Relaxed structures: SrFCl

In SrFCl, one Cl atom in 8 was replaced by S, Se or Te. All runs used one cell of 24 atoms, in which the atoms and the lattice relaxed.

S substituting for Cl in SrFCl (P4/nmm), 1 in 8, spin-polarized, relaxed in r2SCAN (VASP):
{"group": "I4mm", "cell": {"a": 8.249, "c": 14.094}, "sites": [["Cl", "2a", 0, 0, 0.8215], ["Cl", "4b", 0, 0.5, 0.3223], ["Cl", "8c", 0.2464, 0.2464, 0.1772], ["F", "8d", 0, 0.2488, 0.5017], ["F", "8d", 0, 0.2509, 0.9986], ["S", "2a", 0, 0, 0.3329], ["Sr", "2a", 0, 0, 0.0937], ["Sr", "2a", 0, 0, 0.602], ["Sr", "4b", 0, 0.5, 0.1], ["Sr", "8c", 0.2498, 0.2498, 0.3988]]}

S substituting for Cl in SrFCl (P4/nmm), 1 in 8, spin-polarized, relaxed in PBEsol (GPAW):
{"group": "I4mm", "cell": {"a": 8.175, "c": 13.94}, "sites": [["Cl", "2a", 0, 0, 0.8205], ["Cl", "4b", 0, 0.5, 0.3214], ["Cl", "8c", 0.2461, 0.2461, 0.1782], ["F", "8d", 0, 0.2487, 0.5019], ["F", "8d", 0, 0.251, 0.9986], ["S", "2a", 0, 0, 0.3323], ["Sr", "2a", 0, 0, 0.0942], ["Sr", "2a", 0, 0, 0.6023], ["Sr", "4b", 0, 0.5, 0.1005], ["Sr", "8c", 0.2495, 0.2495, 0.398]]}

Se substituting for Cl in SrFCl (P4/nmm), 1 in 8, spin-polarized, relaxed in r2SCAN (VASP):
{"group": "I4mm", "cell": {"a": 8.28, "c": 14.131}, "sites": [["Cl", "2a", 0, 0, 0.8222], ["Cl", "4b", 0, 0.5, 0.3228], ["Cl", "8c", 0.2483, 0.2483, 0.1764], ["F", "8d", 0, 0.2495, 0.5014], ["F", "8d", 0, 0.2505, 0.9994], ["Se", "2a", 0, 0, 0.3292], ["Sr", "2a", 0, 0, 0.0934], ["Sr", "2a", 0, 0, 0.601], ["Sr", "4b", 0, 0.5, 0.1002], ["Sr", "8c", 0.2482, 0.2482, 0.8998]]}

Se substituting for Cl in SrFCl (P4/nmm), 1 in 8, spin-polarized, relaxed in PBEsol (GPAW):
{"group": "I4mm", "cell": {"a": 8.204, "c": 13.981}, "sites": [["Cl", "2a", 0, 0, 0.8211], ["Cl", "4b", 0, 0.5, 0.3218], ["Cl", "8c", 0.2475, 0.2475, 0.1775], ["F", "8d", 0, 0.2494, 0.5016], ["F", "8d", 0, 0.2508, 0.9993], ["Se", "2a", 0, 0, 0.3287], ["Sr", "2a", 0, 0, 0.0935], ["Sr", "2a", 0, 0, 0.6013], ["Sr", "4b", 0, 0.5, 0.1009], ["Sr", "8c", 0.2484, 0.2484, 0.899]]}

Te substituting for Cl in SrFCl (P4/nmm), 1 in 8, spin-polarized, relaxed in r2SCAN (VASP):
{"group": "I4mm", "cell": {"a": 8.307, "c": 14.462}, "sites": [["Cl", "2a", 0, 0, 0.8306], ["Cl", "4b", 0, 0.5, 0.3241], ["Cl", "8c", 0.2431, 0.2431, 0.6747], ["F", "8d", 0, 0.2534, 0.5004], ["F", "8d", 0, 0.2534, 0.0015], ["Sr", "2a", 0, 0, 0.0871], ["Sr", "2a", 0, 0, 0.5956], ["Sr", "4b", 0, 0.5, 0.1028], ["Sr", "8c", 0.2464, 0.2464, 0.9053], ["Te", "2a", 0, 0, 0.305]]}

Te substituting for Cl in SrFCl (P4/nmm), 1 in 8, spin-polarized, relaxed in PBEsol (GPAW):
{"group": "I4mm", "cell": {"a": 8.229, "c": 14.281}, "sites": [["Cl", "2a", 0, 0, 0.8291], ["Cl", "4b", 0, 0.5, 0.323], ["Cl", "8c", 0.2441, 0.2441, 0.6766], ["F", "8d", 0, 0.2529, 0.5009], ["F", "8d", 0, 0.254, 0.0011], ["Sr", "2a", 0, 0, 0.0863], ["Sr", "2a", 0, 0, 0.5968], ["Sr", "4b", 0, 0.5, 0.1035], ["Sr", "8c", 0.2469, 0.2469, 0.9042], ["Te", "2a", 0, 0, 0.3038]]}
